Relaxed structures from a DFT study of interstitial P in CdS (F-43m)

They can include metastable forms and reference structures, such as a clean host or a free molecule. Learned potentials proposed many of the starting structures, and made any amorphous part.

A periodic cell (Cd64PS64, charge -1), relaxed in r2SCAN:
129
Lattice="-11.755 0 11.755 0 11.755 11.755 -11.755 11.755 0" pbc="T T T"
Cd -8.8 8.796 0.026
Cd -5.904 5.853 0.053
Cd -2.963 0.012 2.952
Cd -5.915 2.987 2.978
Cd -3.011 5.838 2.988
Cd -11.766 8.791 2.981
Cd -8.841 6.014 3.18
S -6.932 7.49 3.988
S -10.31 10.397 4.331
S -13.262 13.276 4.398
S -4.529 4.487 4.487
Cd -8.364 9.22 5.383
Cd -2.998 3.013 5.844
Cd -8.847 2.978 5.919
Cd -6.177 6.024 5.945
Cd -14.656 8.808 5.888
Cd -2.966 8.791 5.868
Cd -11.763 11.843 5.856
S -8.981 7.001 6.145
S -4.459 7.35 7.332
S -13.17 10.308 7.307
S -7.292 10.394 7.344
S -16.119 13.198 7.318
S -10.277 13.279 7.334
S -13.238 16.188 7.337
S -7.327 4.297 7.454
P -10.495 6.853 7.602
Cd -11.509 8.868 8.611
Cd -14.674 5.86 8.849
Cd -2.967 5.91 8.796
Cd -17.608 8.803 8.819
Cd -5.962 8.774 8.795
Cd -2.982 11.691 8.838
Cd -14.632 11.762 8.774
Cd -8.788 11.845 8.812
Cd -17.561 14.632 8.826
Cd -11.748 14.751 8.809
Cd -11.759 20.569 8.823
Cd -8.88 5.626 9.043
S -13.067 7.326 10.14
S -16.09 10.274 10.238
S -7.369 7.286 10.298
S -4.48 10.242 10.298
S -10.227 10.331 10.257
S -19.065 13.178 10.278
S -13.195 13.243 10.264
S -7.34 13.276 10.322
S -16.142 16.163 10.284
S -10.28 16.191 10.302
S -13.235 19.104 10.294
S -10.377 4.171 10.479
Cd -14.486 8.807 11.565
Cd -8.822 8.8 11.725
Cd -17.544 11.753 11.696
Cd -11.704 11.78 11.716
Cd -14.656 14.716 11.734
Cd -11.799 5.847 11.754
Cd -2.958 8.825 11.757
Cd -5.898 11.758 11.772
Cd -20.506 14.576 11.823
Cd -2.965 14.67 11.775
Cd -8.791 14.763 11.809
Cd -17.615 17.633 11.754
Cd -11.74 17.668 11.784
Cd -11.768 23.466 11.782
S -15.94 7.302 13.013
S -10.296 7.329 13.198
S -19.039 10.32 13.15
S -13.167 10.285 13.166
S -7.367 10.267 13.229
S -22.064 13.178 13.244
S -16.123 13.232 13.198
S -10.257 13.22 13.21
S -19.087 16.15 13.222
S -13.213 16.167 13.222
S -16.166 19.096 13.234
S -13.266 4.395 13.25
S -4.457 13.234 13.264
S -7.403 16.237 13.315
S -10.273 19.113 13.27
S -13.253 22.016 13.264
Cd -17.259 8.946 14.341
Cd -20.513 11.768 14.627
Cd -14.608 11.775 14.63
Cd -11.752 2.943 14.672
Cd -8.816 5.883 14.666
Cd -11.756 8.799 14.677
Cd -5.877 8.822 14.697
Cd -8.813 11.759 14.707
Cd -17.611 14.689 14.668
Cd -11.744 14.671 14.667
Cd -14.692 17.63 14.69
S -13.238 7.337 16.147
S -16.073 10.332 16.11
S -19.08 13.227 16.141
S -22.035 16.169 16.146
S -10.293 10.267 16.16
S -13.201 13.205 16.153
S -7.372 13.228 16.192
S -16.168 16.149 16.153
S -10.345 16.101 16.158
S -19.099 19.089 16.159
S -13.23 19.055 16.18
S -16.16 22.024 16.183
Cd -11.758 5.886 17.616
Cd -11.757 11.736 17.646
Cd -17.567 11.771 17.578
Cd -5.886 11.759 17.63
Cd -14.77 14.593 17.591
Cd -20.545 14.717 17.605
Cd -17.61 17.641 17.634
Cd -20.567 20.567 17.629
Cd -11.939 17.441 17.703
S -13.245 10.258 19.102
S -16.186 13.18 19.135
S -10.299 13.192 19.124
S -19.089 16.17 19.099
S -22.04 19.097 19.101
S -16.134 19.087 19.109
S -19.092 22.021 19.108
S -13.39 15.959 19.171
Cd -11.807 14.611 20.609
Cd -17.617 14.705 20.576
Cd -20.559 17.643 20.576
Cd -20.572 23.491 20.576
S -13.285 13.136 22.089
S -16.175 16.159 22.068
S -19.083 19.097 22.051
S -22.034 22.015 22.059

A periodic cell (Cd27PS27, charge +1), relaxed in r2SCAN:
55
Lattice="-8.8163 0 8.8163 0 8.8163 8.8163 -8.8163 8.8163 0" pbc="T T T"
Cd -0.196 2.891 2.767
Cd -8.616 5.932 2.927
Cd -2.951 5.873 2.944
Cd -5.818 2.915 2.977
S -4.374 4.395 4.437
S -10.297 10.253 4.41
S -7.229 7.4 4.467
Cd -11.582 5.888 5.785
Cd -7.098 11.827 5.752
Cd -8.682 2.924 5.905
Cd -5.821 5.864 5.92
Cd -8.904 8.712 5.862
Cd -14.629 8.801 5.887
Cd -11.73 11.752 5.907
Cd -0.217 6.088 5.983
Cd -2.809 8.777 6.131
S -7.275 4.401 7.401
S -10.283 7.29 7.405
S -4.397 7.34 7.423
S -13.194 10.267 7.367
S -10.308 13.238 7.408
S -7.565 10.178 7.465
Cd -11.759 8.792 8.83
Cd -5.893 8.816 8.842
Cd -2.852 11.56 8.819
Cd -14.626 11.753 8.844
Cd -8.758 5.869 8.852
Cd -17.434 8.758 8.937
Cd -8.891 11.793 8.931
Cd -11.756 14.713 8.915
S -10.404 4.433 10.167
S -13.254 7.321 10.283
S -7.294 7.311 10.32
S -10.261 10.205 10.309
S -4.394 10.236 10.296
S -7.245 13.181 10.268
S -10.198 16.142 10.328
S -16.059 10.312 10.405
S -13.188 13.193 10.35
Cd -11.52 11.862 11.707
Cd -8.758 8.783 11.779
Cd -14.696 14.612 11.846
Cd -11.75 17.576 11.758
Cd -14.565 8.878 11.857
S -16.737 13.536 12.972
S -10.407 7.454 13.2
S -7.281 10.237 13.234
S -10.042 13.245 13.212
S -13.192 16.107 13.249
S -12.897 10.352 13.37
P -13.564 12.331 13.986
S -13.023 13.023 16.007
S -10.057 10.223 16.25
S -16.085 16.099 16.164
Cd -14.628 14.605 17.577

A periodic cell (Cd27PS27, charge +1), relaxed in r2SCAN:
55
Lattice="-8.8163 0 8.8163 0 8.8163 8.8163 -8.8163 8.8163 0" pbc="T T T"
Cd -5.662 5.846 0.221
Cd -5.802 2.949 2.914
Cd -2.722 5.513 2.886
Cd -5.808 8.738 2.965
S -10.321 10.357 4.349
S -4.369 4.358 4.436
S -7.38 7.327 4.367
Cd -5.894 5.865 5.795
Cd -8.88 8.832 5.771
Cd -11.79 11.702 5.955
Cd -8.909 14.463 7.108
S -4.378 7.325 7.236
S -10.343 7.357 7.237
S -7.443 10.359 7.233
S -7.304 4.365 7.27
S -13.275 10.154 7.351
S -10.629 12.905 7.892
Cd -8.83 5.874 8.61
Cd -5.867 8.888 8.599
Cd -8.829 0.045 8.833
Cd -5.881 2.898 8.758
Cd -11.78 8.737 8.816
Cd -3.177 5.945 8.992
Cd -8.788 11.561 9.022
S -10.25 4.25 9.95
S -7.391 7.419 10.028
S -4.436 10.284 10.165
S -16.07 10.197 10.286
S -7.336 13.2 10.296
S -10.333 16.189 10.268
S -10.391 10.178 10.376
S -13.402 13.187 10.376
S -12.982 7.241 10.51
Cd -8.868 2.835 11.518
Cd -5.98 6.067 11.594
Cd -8.668 8.895 11.612
Cd -2.993 8.882 11.723
Cd -8.86 14.695 11.707
Cd -11.817 11.771 11.758
S -16.462 13.454 12.952
S -13.3 16.184 13.145
S -7.269 10.327 13.182
S -10.315 13.219 13.183
S -13.285 10.312 13.263
P -9.583 5.553 13.472
S -9.507 7.67 13.657
Cd -11.721 8.805 14.619
Cd -8.799 11.77 14.605
Cd -14.838 11.868 14.605
Cd -11.814 14.718 14.587
Cd -5.976 8.755 14.67
S -10.238 10.248 16.072
S -13.32 13.263 16.055
S -16.008 16.112 16.43
Cd -11.847 11.682 17.389

A periodic cell (Cd64PS64, charge +3), relaxed in r2SCAN:
129
Lattice="-11.755 0 11.755 0 11.755 11.755 -11.755 11.755 0" pbc="T T T"
Cd -2.922 2.923 0
Cd -8.909 8.902 0.044
Cd -0.076 0.072 0.076
Cd -5.654 5.672 0.122
Cd -0.002 2.921 2.918
Cd -11.728 8.812 2.932
Cd -8.82 11.734 2.932
Cd -8.798 5.877 2.953
Cd -5.884 8.816 2.953
S -4.398 4.405 4.393
S -7.334 7.335 4.399
S -10.275 10.271 4.403
S -13.224 13.217 4.404
Cd -5.619 0.199 5.612
Cd -0.153 5.65 5.629
Cd -14.579 8.799 5.831
Cd -8.803 14.574 5.831
Cd -2.933 2.937 5.861
Cd -8.812 2.965 5.889
Cd -11.711 5.866 5.857
Cd -5.869 5.875 5.865
Cd -8.804 8.806 5.871
Cd -2.954 8.816 5.885
Cd -11.745 11.741 5.858
Cd -5.862 11.716 5.862
S -7.334 4.411 7.334
S -10.271 7.337 7.332
S -4.4 7.333 7.331
S -13.209 10.281 7.348
S -7.331 10.267 7.332
S -10.282 13.196 7.347
S -13.196 16.155 7.348
S -16.158 13.215 7.364
Cd -11.727 2.931 8.819
Cd -5.891 2.965 8.811
Cd -14.569 5.827 8.795
Cd -8.805 5.884 8.805
Cd -2.955 5.875 8.796
Cd -11.718 8.809 8.798
Cd -5.871 8.804 8.802
Cd -8.8 11.715 8.799
Cd -2.929 11.73 8.82
Cd -14.62 11.785 8.803
Cd -11.785 14.607 8.8
Cd -5.829 14.572 8.802
Cd -8.91 0.034 8.914
Cd -17.066 8.904 8.867
Cd -0.037 8.899 8.909
Cd -8.906 17.052 8.897
S -10.269 4.404 10.271
S -13.199 7.346 10.275
S -7.33 7.335 10.271
S -10.278 10.279 10.279
S -4.401 10.267 10.273
S -19.093 13.209 10.256
S -13.231 13.225 10.319
S -7.346 13.195 10.28
S -16.139 16.141 10.258
S -13.213 19.081 10.254
S -16.065 10.428 10.43
S -10.441 16.041 10.44
Cd -8.816 2.933 11.73
Cd -11.737 5.864 11.738
Cd -5.856 5.864 11.712
Cd -8.797 8.808 11.717
Cd -2.93 8.808 11.723
Cd -11.736 11.742 11.736
Cd -5.858 11.737 11.741
Cd -14.607 8.807 11.772
Cd -17.686 11.845 11.844
Cd -8.8 14.606 11.782
Cd -14.702 14.705 11.773
Cd -11.845 17.682 11.846
S -13.222 4.414 13.221
S -10.272 7.345 13.2
S -16.163 7.369 13.193
S -19.097 10.26 13.211
S -13.221 10.316 13.226
S -7.345 10.278 13.208
S -22.019 13.229 13.228
S -10.317 13.224 13.23
S -4.407 13.217 13.221
S -19.058 16.123 13.174
S -7.352 16.163 13.187
S -16.124 19.061 13.178
S -10.258 19.084 13.215
S -13.232 22.01 13.23
S -16.158 13.256 13.26
S -13.262 16.158 13.265
Cd -8.793 5.829 14.572
Cd -11.766 8.807 14.611
Cd -5.828 8.796 14.577
Cd -8.803 11.78 14.618
Cd -14.693 5.885 14.68
Cd -14.697 11.769 14.7
Cd -17.617 14.726 14.728
Cd -11.77 14.704 14.703
Cd -5.867 14.698 14.675
Cd -14.733 17.615 14.735
Cd -14.677 23.498 14.673
S -16.14 10.261 16.141
S -10.421 10.422 16.072
S -19.066 13.175 16.127
S -21.963 16.127 16.128
S -10.258 16.143 16.139
S -19.065 19.062 16.053
S -13.179 19.063 16.128
S -16.137 21.964 16.136
S -13.203 7.369 16.153
S -7.365 13.219 16.151
S -13.254 13.254 16.16
S -16.228 16.22 16.233
Cd -8.859 8.9 17.078
Cd -14.723 14.724 17.619
Cd -11.839 11.842 17.688
Cd -17.706 17.691 17.711
S -13.206 10.255 19.097
S -16.124 13.172 19.066
S -10.252 13.208 19.095
S -19.078 16.039 19.08
S -13.169 16.122 19.061
S -16.049 19.063 19.07
S -21.715 19.257 19.297
S -19.281 21.693 19.294
P -19.638 19.612 19.653
S -19.285 19.256 21.733
S -13.228 13.229 22.02
S -16.128 16.129 21.962
S -22.111 22.102 22.113

A periodic cell (Cd27PS27, charge +3), relaxed in r2SCAN:
55
Lattice="-8.8163 0 8.8163 0 8.8163 8.8163 -8.8163 8.8163 0" pbc="T T T"
Cd -2.986 5.916 3.005
Cd -5.63 8.601 3.167
Cd -8.962 11.87 3.23
S -4.4 4.387 4.412
S -7.372 7.353 4.401
S -10.317 10.217 4.443
Cd -3.093 8.617 5.716
Cd -5.803 5.934 5.82
Cd -11.762 5.912 5.861
Cd -8.809 8.829 5.917
Cd -11.759 11.734 5.89
Cd -5.913 11.736 5.924
Cd -8.818 14.626 5.894
S -7.293 4.431 7.289
S -10.299 7.335 7.328
S -13.206 10.218 7.33
S -10.291 13.185 7.348
S -4.383 7.339 7.397
S -7.348 10.268 7.364
Cd -5.612 3.062 8.672
P -8.857 2.874 8.801
Cd -8.81 6.008 8.801
Cd -11.709 8.828 8.815
Cd -5.913 8.814 8.821
Cd -8.808 11.756 8.82
Cd -11.747 14.625 8.822
Cd -5.885 14.652 8.833
Cd -8.845 17.182 8.805
Cd -3.248 11.871 8.944
S -16.477 10.465 9.998
S -10.328 4.399 10.318
S -13.214 7.338 10.252
S -7.332 7.323 10.301
S -4.44 10.22 10.321
S -10.265 10.267 10.278
S -13.216 13.212 10.339
S -7.331 13.193 10.296
S -10.352 16.075 10.363
Cd -8.81 8.818 11.718
Cd -11.698 11.739 11.714
Cd -5.874 5.892 11.76
Cd -5.881 11.74 11.764
Cd -8.791 14.646 11.752
Cd -11.785 17.615 11.784
S -10.234 7.33 13.239
S -7.325 10.224 13.205
S -16.114 13.218 13.24
S -10.326 13.239 13.211
S -13.235 16.14 13.221
S -13.19 10.332 13.251
Cd -8.691 11.87 14.425
Cd -14.674 17.616 14.669
S -13.242 13.247 16.113
S -16.102 16.085 16.105
S -10.059 10.435 16.419

A periodic cell (Cd27PS27, charge +3), relaxed in r2SCAN:
55
Lattice="-8.8163 0 8.8163 0 8.8163 8.8163 -8.8163 8.8163 0" pbc="T T T"
Cd -11.752 8.794 2.997
S -7.395 7.404 4.355
S -10.252 10.267 4.401
S -4.273 4.594 4.709
Cd -11.738 5.882 5.893
P -3.082 5.902 5.917
Cd -8.852 8.799 5.906
Cd -11.819 11.39 5.901
Cd -6.296 5.946 5.97
S -10.668 13.49 7.116
S -4.405 7.222 7.321
S -7.298 10.253 7.314
S -7.413 4.333 7.428
S -10.27 7.323 7.374
S -13.289 10.207 7.448
Cd -11.742 2.956 8.795
Cd -14.629 5.889 8.779
Cd -17.608 8.846 8.834
Cd -11.728 8.777 8.834
Cd -8.846 5.867 8.863
Cd -5.903 8.839 8.886
Cd -14.722 11.738 8.867
Cd -8.533 11.542 9.03
Cd -11.868 14.789 9.201
S -10.291 4.362 10.312
S -7.301 7.314 10.281
S -13.25 7.36 10.295
S -16.184 10.283 10.317
S -10.288 10.32 10.26
S -4.353 10.264 10.291
S -7.309 13.288 10.305
S -10.234 16.205 10.335
S -13.277 13.158 10.364
Cd -11.626 6.019 11.572
Cd -5.998 11.601 11.592
Cd -14.693 8.854 11.738
Cd -8.679 8.918 11.667
Cd -17.613 11.769 11.767
Cd -11.733 11.763 11.798
Cd -14.701 14.683 11.824
Cd -8.856 14.68 11.799
S -10.159 7.461 13.11
S -13.238 10.283 13.215
S -10.278 13.21 13.249
S -13.216 16.145 13.249
S -7.28 10.317 13.271
S -16.165 13.186 13.262
Cd -8.635 6.028 14.58
Cd -11.668 8.977 14.611
Cd -8.847 11.743 14.702
Cd -14.638 11.785 14.704
Cd -14.686 17.582 14.716
S -10.272 10.267 16.197
S -13.197 13.219 16.172
S -16.159 16.162 16.219

A periodic cell (Cd27PS27, atomic moments summing to 0.5 μB), relaxed in r2SCAN:
55
Lattice="-8.8163 0 8.8163 0 8.8163 8.8163 -8.8163 8.8163 0" pbc="T T T"
S -8.516 9.75 1.995
Cd -5.812 2.948 2.925
Cd -8.761 5.946 2.909
Cd -0.267 3.116 3.177
S -4.362 4.411 4.409
S -7.263 7.386 4.369
S -10.436 10.262 4.566
Cd -5.818 5.944 5.813
Cd -8.76 8.844 5.827
Cd -11.737 5.891 5.875
Cd -14.664 8.828 5.862
Cd -5.821 11.73 5.912
Cd -11.812 11.788 5.98
S -7.394 4.536 7.21
S -4.358 7.335 7.341
S -10.265 7.385 7.301
S -10.222 13.207 7.343
S -13.244 10.279 7.367
S -7.31 10.266 7.357
Cd -5.963 3.092 8.598
Cd -0.232 8.595 8.625
Cd -11.7 2.937 8.815
Cd -8.799 5.968 8.783
Cd -11.723 8.846 8.8
Cd -5.816 8.821 8.813
Cd -8.773 11.751 8.831
Cd -11.81 14.573 8.773
Cd -14.635 5.867 8.859
S -10.238 4.45 10.235
S -13.06 7.25 10.271
S -7.3 7.35 10.28
S -10.256 10.284 10.295
S -4.344 10.277 10.284
S -13.24 13.165 10.256
S -7.307 13.218 10.3
S -10.419 15.998 10.268
P -15.417 10.338 10.396
Cd -8.778 8.822 11.745
Cd -11.728 11.786 11.745
Cd -14.672 14.655 11.718
Cd -11.654 5.851 11.796
Cd -11.738 17.594 11.767
Cd -14.304 8.709 11.919
S -7.297 10.286 13.198
S -16.116 13.175 13.237
S -10.261 13.283 13.177
S -13.242 16.126 13.219
S -10.184 7.314 13.253
S -13.019 10.322 13.381
Cd -8.787 11.802 14.58
Cd -17.534 14.674 14.723
Cd -11.624 8.772 14.758
S -10.205 10.356 16.116
S -13.182 13.223 16.177
S -16.096 16.154 16.196

A periodic cell (Cd27PS27, atomic moments summing to 0.5 μB), relaxed in r2SCAN:
55
Lattice="-8.8163 0 8.8163 0 8.8163 8.8163 -8.8163 8.8163 0" pbc="T T T"
Cd -8.752 8.752 0.026
Cd -5.925 6.094 0.364
Cd -2.857 0.073 2.874
Cd -0.071 2.832 2.894
Cd -5.814 2.907 2.988
Cd -2.863 5.841 3.021
Cd -8.777 5.873 3.022
Cd -5.906 8.851 3.091
S -4.36 4.365 4.469
S -7.33 7.316 4.525
S -10.253 10.229 4.485
Cd -11.535 6.098 5.66
Cd -6.087 11.479 5.683
Cd -8.713 2.896 5.924
Cd -5.833 5.826 5.938
Cd -2.868 8.689 5.929
Cd -14.624 8.767 5.936
Cd -11.717 11.722 5.94
Cd -8.712 14.61 5.948
Cd -8.794 8.802 5.987
S -7.296 4.363 7.423
S -10.259 7.33 7.436
S -4.361 7.274 7.416
S -13.182 10.246 7.415
S -10.245 13.187 7.408
S -7.323 10.25 7.46
Cd -8.793 5.82 8.885
Cd -5.828 8.747 8.877
Cd -11.735 8.811 8.919
Cd -14.644 11.72 8.894
Cd -8.789 11.773 8.909
Cd -11.71 14.646 8.9
S -10.269 4.37 10.333
S -7.319 7.299 10.33
S -16.132 10.222 10.326
S -4.385 10.276 10.278
S -10.221 16.124 10.329
S -10.229 10.265 10.365
S -13.189 13.184 10.374
S -7.331 13.2 10.408
S -13.13 7.476 10.556
Cd -8.764 8.787 11.814
Cd -11.722 11.732 11.84
Cd -14.681 14.664 11.837
S -16.283 13.135 13.119
S -13.179 16.295 13.105
S -10.174 7.271 13.298
S -13.121 10.194 13.308
S -7.268 10.232 13.273
S -10.191 13.163 13.277
S -13.723 13.644 14.991
S -10.182 10.177 16.15
S -16.094 16.112 16.23
P -12.965 13.532 16.882
Cd -11.62 11.593 17.601

A periodic cell (Cd64PS64, charge +2, atomic moments summing to 0.5 μB), relaxed in r2SCAN:
129
Lattice="-11.755 0 11.755 0 11.755 11.755 -11.755 11.755 0" pbc="T T T"
Cd -11.728 8.82 2.907
Cd -14.678 11.742 2.946
Cd -5.948 8.817 2.999
Cd -8.847 11.761 2.988
Cd -11.767 14.708 3.007
S -4.34 4.34 4.378
S -7.36 7.275 4.44
S -10.307 10.274 4.443
S -13.197 13.181 4.43
Cd -5.767 5.842 5.811
Cd -8.692 8.938 5.801
Cd -2.938 8.822 5.884
Cd -11.751 11.752 5.939
Cd -5.899 11.775 5.892
Cd -14.659 14.66 5.895
Cd -8.824 14.708 5.915
Cd -11.767 17.644 5.911
S -9.732 6.734 6.92
S -7.088 4.148 7.226
S -4.4 7.325 7.35
S -16.079 13.11 7.323
S -13.199 10.218 7.377
S -7.345 10.293 7.403
S -10.292 13.228 7.373
S -13.221 16.144 7.361
P -11.097 6.684 8.46
Cd -8.052 5.736 8.791
Cd -17.672 8.836 8.844
Cd -5.759 8.887 8.81
Cd -8.836 11.78 8.84
Cd -11.761 14.696 8.849
Cd -5.908 14.689 8.836
Cd -14.673 17.622 8.822
Cd -8.822 17.636 8.835
Cd -11.763 20.558 8.816
Cd -14.661 11.7 8.85
Cd -17.447 14.538 8.857
Cd -12.105 9.009 9.255
S -10.529 5.097 9.737
S -7.22 7.418 10.342
S -16.226 10.325 10.312
S -10.282 10.293 10.339
S -4.336 10.332 10.302
S -19.129 13.228 10.257
S -13.226 13.201 10.302
S -7.347 13.201 10.305
S -16.139 16.139 10.3
S -10.279 16.151 10.3
S -13.217 19.086 10.294
S -13.566 7.383 10.505
Cd -8.824 8.81 11.786
Cd -17.686 11.755 11.794
Cd -11.784 11.756 11.804
Cd -5.861 11.752 11.763
Cd -14.69 14.658 11.784
Cd -8.819 14.681 11.76
Cd -2.95 14.692 11.752
Cd -17.517 17.649 11.789
Cd -11.753 17.612 11.758
Cd -5.894 17.609 11.758
Cd -14.648 20.586 11.755
Cd -8.819 20.556 11.768
Cd -11.925 6.051 11.871
Cd -14.947 8.919 11.976
Cd -20.263 14.423 12.093
S -13.201 4.377 13.225
S -10.306 7.37 13.246
S -7.32 10.257 13.214
S -22.08 13.227 13.245
S -16.217 13.24 13.245
S -10.258 13.17 13.215
S -4.374 13.201 13.222
S -13.228 16.145 13.23
S -7.334 16.12 13.227
S -19.099 16.256 13.243
S -16.112 19.135 13.246
S -10.28 19.076 13.231
S -13.189 22.06 13.221
S -16.267 7.291 13.339
S -19.148 10.289 13.264
S -13.273 10.306 13.271
Cd -11.799 14.583 14.62
Cd -14.665 5.864 14.699
Cd -11.784 8.853 14.732
Cd -8.792 11.715 14.689
Cd -14.759 11.769 14.732
Cd -17.645 14.735 14.732
Cd -5.855 14.663 14.682
Cd -14.674 17.637 14.687
Cd -8.808 17.596 14.663
Cd -17.62 20.57 14.71
Cd -8.865 5.915 14.754
S -10.251 16.009 16.047
S -7.303 13.166 16.138
S -13.227 7.342 16.175
S -16.206 10.276 16.197
S -10.286 10.297 16.176
S -19.124 13.244 16.175
S -13.263 13.22 16.182
S -22.047 16.169 16.197
S -16.189 16.215 16.159
S -19.114 19.125 16.17
S -13.204 19.122 16.154
S -16.126 22.012 16.166
Cd -11.884 17.373 17.329
Cd -11.77 11.756 17.629
Cd -8.797 14.616 17.58
Cd -14.807 14.658 17.594
Cd -17.617 23.462 17.621
Cd -8.83 8.826 17.651
Cd -17.671 17.655 17.651
Cd -14.701 20.54 17.653
S -13.355 16.2 19.023
S -13.22 10.287 19.109
S -16.189 13.214 19.131
S -10.293 13.248 19.104
S -19.106 16.169 19.122
S -22.037 19.099 19.115
S -16.211 19.134 19.109
S -19.115 22.053 19.11
Cd -11.862 14.72 20.402
Cd -8.864 11.728 20.557
Cd -14.642 11.802 20.571
Cd -14.79 17.658 20.574
S -13.161 13.299 22.025
S -16.179 16.141 22.049
S -22.04 22.02 22.045
S -19.104 19.095 22.061
Cd -11.752 11.749 23.468

A periodic cell (Cd27PS27, charge +2, atomic moments summing to 0.6 μB), relaxed in r2SCAN:
55
Lattice="-8.8163 0 8.8163 0 8.8163 8.8163 -8.8163 8.8163 0" pbc="T T T"
Cd -3.093 5.949 2.937
Cd -0.164 3.153 2.999
S -7.357 7.348 4.337
S -10.19 10.205 4.3
S -4.455 4.339 4.395
Cd -2.736 2.989 5.668
Cd -5.74 6.015 5.691
Cd -3.089 8.802 5.828
Cd -8.806 8.795 5.879
Cd -5.942 11.759 5.874
S -12.766 10.025 7.054
S -10.149 7.167 7.292
S -7.381 10.267 7.335
S -10.309 13.229 7.335
S -4.483 7.308 7.383
S -7.462 4.102 7.641
P -7.031 2.158 8.274
Cd -0.25 8.657 8.709
Cd -13.368 11.641 8.745
Cd -2.894 5.945 8.795
Cd -11.544 8.603 8.81
Cd -5.956 8.824 8.827
Cd -8.846 11.743 8.794
Cd -3.073 11.719 8.807
Cd -5.933 14.662 8.787
Cd -8.903 5.83 9.003
S -13.301 7.398 10.198
S -16.471 10.394 10.206
S -10.499 4.416 10.302
S -7.381 7.322 10.305
S -4.463 10.226 10.301
S -10.305 10.256 10.278
S -7.367 13.183 10.262
S -13.071 13.304 10.421
S -10.32 16.124 10.368
Cd -14.742 8.851 11.665
Cd -5.941 11.707 11.724
Cd -8.806 14.63 11.734
Cd -5.942 5.907 11.794
Cd -8.848 8.802 11.784
Cd -3.009 8.802 11.78
Cd -11.664 11.71 11.865
S -10.38 7.347 13.214
S -13.327 10.297 13.158
S -7.366 10.255 13.247
S -16.207 13.248 13.238
S -13.254 16.128 13.245
S -10.257 13.233 13.274
Cd -8.954 11.626 14.645
Cd -8.865 5.932 14.677
Cd -5.907 8.808 14.71
Cd -11.804 14.669 14.703
S -10.453 10.237 16.14
S -13.283 13.206 16.141
S -16.202 16.166 16.17

A periodic cell (Cd27PS27, charge +2, atomic moments summing to 0.5 μB), relaxed in r2SCAN:
55
Lattice="-8.8163 0 8.8163 0 8.8163 8.8163 -8.8163 8.8163 0" pbc="T T T"
Cd -2.979 5.834 2.906
Cd -5.916 8.806 2.91
Cd -11.599 8.814 3.013
S -4.422 4.323 4.34
S -7.347 7.281 4.361
S -10.194 10.333 4.447
Cd -2.994 2.905 5.849
Cd -5.912 5.791 5.784
Cd -8.885 8.672 5.768
Cd -8.788 14.667 5.936
S -4.162 7.062 7.149
S -6.893 9.689 7.19
S -7.396 4.432 7.314
S -10.4 7.434 7.335
S -13.302 10.323 7.335
S -10.215 13.062 7.315
Cd -8.875 5.958 8.663
Cd -5.976 2.954 8.793
Cd -11.58 3.071 8.793
Cd -4.841 8.716 8.752
Cd -11.917 8.848 8.824
Cd -0.033 8.823 8.798
Cd -11.631 14.544 8.814
Cd -5.928 14.735 8.823
P -7.523 9.722 9.161
Cd -9.219 11.92 9.258
S -7.41 7.763 9.947
S -13.316 13.266 10.24
S -10.153 4.511 10.289
S -13.263 7.309 10.308
S -16.186 10.26 10.267
S -7.373 13.229 10.289
S -10.299 16.126 10.257
S -4.148 10.386 10.363
S -10.597 10.248 10.489
Cd -8.77 2.954 11.721
Cd -5.919 11.711 11.685
Cd -8.856 14.681 11.761
Cd -8.975 8.865 11.882
Cd -12.003 11.826 11.89
Cd -14.552 14.636 11.911
S -10.258 7.211 13.208
S -7.398 10.3 13.187
S -16.137 13.218 13.244
S -10.378 13.246 13.221
S -13.242 16.269 13.22
S -13.337 10.223 13.309
Cd -11.671 8.798 14.578
Cd -5.957 8.874 14.701
Cd -8.866 11.79 14.655
Cd -11.823 14.734 14.692
Cd -14.642 11.833 14.751
S -10.303 10.268 16.123
S -13.221 13.249 16.23
S -16.183 16.173 16.159

A periodic cell (Cd27PS27, charge +1), relaxed in r2SCAN:
55
Lattice="-8.8163 0 8.8163 0 8.8163 8.8163 -8.8163 8.8163 0" pbc="T T T"
Cd -3.02 5.805 3.026
S -9.995 10.126 4.229
S -7.336 7.286 4.334
S -4.631 4.246 4.596
Cd -8.707 8.7 5.898
Cd -2.969 8.822 5.886
Cd -5.885 11.745 5.869
Cd -10.407 11.811 5.929
Cd -6.066 5.945 6.013
P -3.929 3.552 6.526
S -13.51 10.429 7.182
S -4.405 7.296 7.332
S -10.381 7.406 7.315
S -7.555 4.45 7.401
S -7.298 10.216 7.361
S -9.621 13.499 7.575
Cd -11.733 14.516 8.623
Cd -11.855 8.928 8.723
Cd -14.652 5.877 8.826
Cd -5.852 8.739 8.839
Cd -0.042 8.769 8.793
Cd -2.971 11.741 8.796
Cd -6.067 3.052 8.866
Cd -9.014 5.946 8.878
Cd -8.572 11.691 9.006
S -16.148 10.194 10.236
S -10.346 10.315 10.202
S -13.227 13.184 10.226
S -10.325 16.058 10.188
S -10.378 4.367 10.341
S -13.166 7.346 10.294
S -7.409 7.314 10.29
S -4.378 10.21 10.289
S -7.175 13.229 10.424
Cd -8.689 2.975 11.603
Cd -5.844 5.88 11.68
Cd -9.006 8.74 11.679
Cd -11.792 11.775 11.746
Cd -8.86 14.678 11.695
Cd -11.689 17.571 11.693
Cd -14.671 8.82 11.757
Cd -5.927 11.519 11.765
S -7.556 10.219 13.168
S -13.221 10.27 13.219
S -16.112 13.212 13.171
S -10.322 13.226 13.197
S -13.203 16.147 13.164
S -10.336 7.261 13.264
Cd -5.947 8.812 14.458
Cd -8.529 6.108 14.599
Cd -8.908 11.77 14.698
Cd -11.791 14.684 14.677
S -10.311 10.248 16.173
S -13.237 13.198 16.151
S -15.981 16.284 16.196
